Relaxed structures: CoPtNi6

One point defect at a time was put into CoPtNi6: Pt-on-Co antisite; Pt-on-Ni antisite (next to 4 Co and 8 Ni); Pt vacancy. The perfect cell has 32 atoms. Its lattice was held, and the atoms relaxed.

A neutral Pt-on-Co antisite in CoPtNi6 (P4/mmm), 32-atom cell, spin-polarized, relaxed in PBEsol:
{"group": "I4/mmm", "cell": {"a": 7.089, "c": 14.067}, "sites": [["Co", "2a", 0, 0, 0], ["Co", "4c", 0, 0.5, 0], ["Ni", "8f", 0.25, 0.25, 0.25], ["Ni", "8h", 0.2453, 0.2453, 0], ["Ni", "16n", 0, 0.2486, 0.1195], ["Ni", "16n", 0, 0.2561, 0.3784], ["Pt", "2b", 0, 0, 0.5], ["Pt", "4d", 0, 0.5, 0.25], ["Pt", "4e", 0, 0, 0.2506]]}

A neutral Pt-on-Ni antisite (next to 4 Co and 8 Ni) in CoPtNi6 (P4/mmm), 32-atom cell, spin-polarized, relaxed in PBEsol:
{"group": "I4/mmm", "cell": {"a": 7.089, "c": 14.067}, "sites": [["Co", "8h", 0.2458, 0.2458, 0.5], ["Ni", "2b", 0, 0, 0.5], ["Ni", "4c", 0, 0.5, 0], ["Ni", "4d", 0, 0.5, 0.25], ["Ni", "4e", 0, 0, 0.25], ["Ni", "16n", 0, 0.2487, 0.3807], ["Ni", "16n", 0, 0.2564, 0.1213], ["Pt", "2a", 0, 0, 0], ["Pt", "8f", 0.25, 0.25, 0.25]]}

A neutral Pt vacancy in CoPtNi6 (P4/mmm), 32-atom cell, spin-polarized, relaxed in PBEsol:
{"group": "I4/mmm", "cell": {"a": 7.089, "c": 14.067}, "sites": [["Co", "4d", 0, 0.5, 0.25], ["Co", "4e", 0, 0, 0.2506], ["Ni", "8f", 0.25, 0.25, 0.25], ["Ni", "8h", 0.2434, 0.2434, 0.5], ["Ni", "16n", 0, 0.2445, 0.372], ["Ni", "16n", 0, 0.2516, 0.1306], ["Pt", "2a", 0, 0, 0], ["Pt", "4c", 0, 0.5, 0]]}
